Relaxed structures: Pt2In

Hydrostatic pressure was applied to Pt2In. The atoms and the lattice relaxed at each pressure.

Pt2In (P63/mmc), unstable to distortion according to a learned potential, relaxed in r2SCAN+SOC:
{"group": "P6_3/mmc", "cell": {"a": 4.547, "c": 5.656}, "sites": [["In", "2d", "1/3", "2/3", 0.75], ["Pt", "2a", 0, 0, 0], ["Pt", "2c", "1/3", "2/3", 0.25]]}

Pt2In (P63/mmc), at 5 GPa, relaxed in r2SCAN:
{"group": "P6_3/mmc", "cell": {"a": 4.514, "c": 5.609}, "sites": [["In", "2d", "1/3", "2/3", 0.75], ["Pt", "2a", 0, 0, 0], ["Pt", "2c", "1/3", "2/3", 0.25]]}

Pt2In (P63/mmc), at 5 GPa, relaxed in PBEsol:
{"group": "P6_3/mmc", "cell": {"a": 4.494, "c": 5.57}, "sites": [["In", "2d", "1/3", "2/3", 0.75], ["Pt", "2a", 0, 0, 0], ["Pt", "2c", "1/3", "2/3", 0.25]]}

Pt2In (P63/mmc), at 5 GPa, relaxed in r2SCAN+SOC:
{"group": "P6_3/mmc", "cell": {"a": 4.513, "c": 5.601}, "sites": [["In", "2d", "1/3", "2/3", 0.75], ["Pt", "2a", 0, 0, 0], ["Pt", "2c", "1/3", "2/3", 0.25]]}

Pt2In (P63/mmc), at 5 GPa, relaxed in HSE06:
{"group": "P6_3/mmc", "cell": {"a": 4.505, "c": 5.607}, "sites": [["In", "2d", "1/3", "2/3", 0.75], ["Pt", "2a", 0, 0, 0], ["Pt", "2c", "1/3", "2/3", 0.25]]}

Pt2In (P63/mmc), at 10 GPa, relaxed in r2SCAN:
{"group": "P6_3/mmc", "cell": {"a": 4.484, "c": 5.561}, "sites": [["In", "2d", "1/3", "2/3", 0.75], ["Pt", "2a", 0, 0, 0], ["Pt", "2c", "1/3", "2/3", 0.25]]}

Pt2In (P63/mmc), at 10 GPa, relaxed in PBEsol:
{"group": "P6_3/mmc", "cell": {"a": 4.465, "c": 5.525}, "sites": [["In", "2d", "1/3", "2/3", 0.75], ["Pt", "2a", 0, 0, 0], ["Pt", "2c", "1/3", "2/3", 0.25]]}

Pt2In (P63/mmc), at 10 GPa, relaxed in r2SCAN+SOC:
{"group": "P6_3/mmc", "cell": {"a": 4.483, "c": 5.553}, "sites": [["In", "2d", "1/3", "2/3", 0.75], ["Pt", "2a", 0, 0, 0], ["Pt", "2c", "1/3", "2/3", 0.25]]}

Pt2In (P63/mmc), at 10 GPa, relaxed in HSE06:
{"group": "P6_3/mmc", "cell": {"a": 4.475, "c": 5.559}, "sites": [["In", "2d", "1/3", "2/3", 0.75], ["Pt", "2a", 0, 0, 0], ["Pt", "2c", "1/3", "2/3", 0.25]]}

Pt2In (P63/mmc), at 15 GPa, relaxed in r2SCAN:
{"group": "P6_3/mmc", "cell": {"a": 4.456, "c": 5.518}, "sites": [["In", "2d", "1/3", "2/3", 0.75], ["Pt", "2a", 0, 0, 0], ["Pt", "2c", "1/3", "2/3", 0.25]]}

Pt2In (P63/mmc), at 15 GPa, relaxed in PBEsol:
{"group": "P6_3/mmc", "cell": {"a": 4.438, "c": 5.485}, "sites": [["In", "2d", "1/3", "2/3", 0.75], ["Pt", "2a", 0, 0, 0], ["Pt", "2c", "1/3", "2/3", 0.25]]}

Pt2In (P63/mmc), at 15 GPa, relaxed in r2SCAN+SOC:
{"group": "P6_3/mmc", "cell": {"a": 4.456, "c": 5.511}, "sites": [["In", "2d", "1/3", "2/3", 0.75], ["Pt", "2a", 0, 0, 0], ["Pt", "2c", "1/3", "2/3", 0.25]]}

Pt2In (P63/mmc), at 15 GPa, relaxed in HSE06:
{"group": "P6_3/mmc", "cell": {"a": 4.448, "c": 5.516}, "sites": [["In", "2d", "1/3", "2/3", 0.75], ["Pt", "2a", 0, 0, 0], ["Pt", "2c", "1/3", "2/3", 0.25]]}
